Computed properties of Sc4RhPd2Ga (R-3m)

The starting structure is a calculated one from the Alexandria database (agm004801603).

Method
The geometry is from r2SCAN (our DFT code, 500 eV cutoff) under symmetry constraints. Single-point runs followed with the hybrid HSE06 (our DFT code). Values from PBEsol (our DFT code) and the machine-learned potential MACE-MPA-0 follow a separate relaxation.

Computing times, on virtual CPUs of a shared AMD EPYC server
Method | k-points | One run
r2SCAN (our DFT code) | 10×10×10 | 90 s on 1 CPU
r2SCAN (VASP) | 10×10×10 | not given
PBEsol (our DFT code) | 10×10×10 | 61 s on 1 CPU
r2SCAN+SOC (our DFT code) | 10×10×10 | 1.7 min on 2 CPUs
HSE06 (our DFT code) | 10×10×10 | 60 s on 16 CPUs
HISS (our DFT code) | 10×10×10 | 54 s on 16 CPUs
MACE-MPA-0 | n/a | under 1 s on 1 CPU
One run is the wall time to compute the 8-atom cell from scratch, at fixed geometry with those k-points, plus any analysis of its bands, orbitals and charges, which differs between methods.

HSE06 tends to make a metal's bands too wide and its moments too large, so a GGA is often nearer to measurement. The density of states is a broadened average over interpolated bands, and can be 20% or more from the value at the Fermi level itself.

Structure
The crystal is trigonal, R-3m (No. 166, hexagonal axes), with a = 4.650 Å, c = 22.834 Å. Its sites are Sc 6c (0, 0, 0.1209), 6c (0, 0, 0.3720); Ga 3b (0, 0, 1/2); Rh 3a (0, 0, 0); Pd 6c (0, 0, 0.2479).

Properties
Property | r2SCAN | HSE06 | PBEsol | MACE-MPA-0
Formation energy (eV/atom) | −0.904 | n/a | −0.855 | −0.857
Volume per atom (Å³) | 17.81 | n/a | 17.38 | 18.07
Bulk modulus (GPa) | n/a | n/a | 119 | 96
Density of states at E_F (states/eV per atom) | 0.48 | 0.37 | 0.57 | n/a
Shear modulus (GPa) | n/a | n/a | 40 | 39
Debye temperature from elasticity (K) | n/a | n/a | 313 | 311
Highest phonon at Γ (cm⁻¹) | n/a | n/a | 246 | 214

It has no band gap in r2SCAN. It has none in HSE06 or HISS either.

Stability
At 0 K, PBEsol finds no imaginary vibration at the zone centre.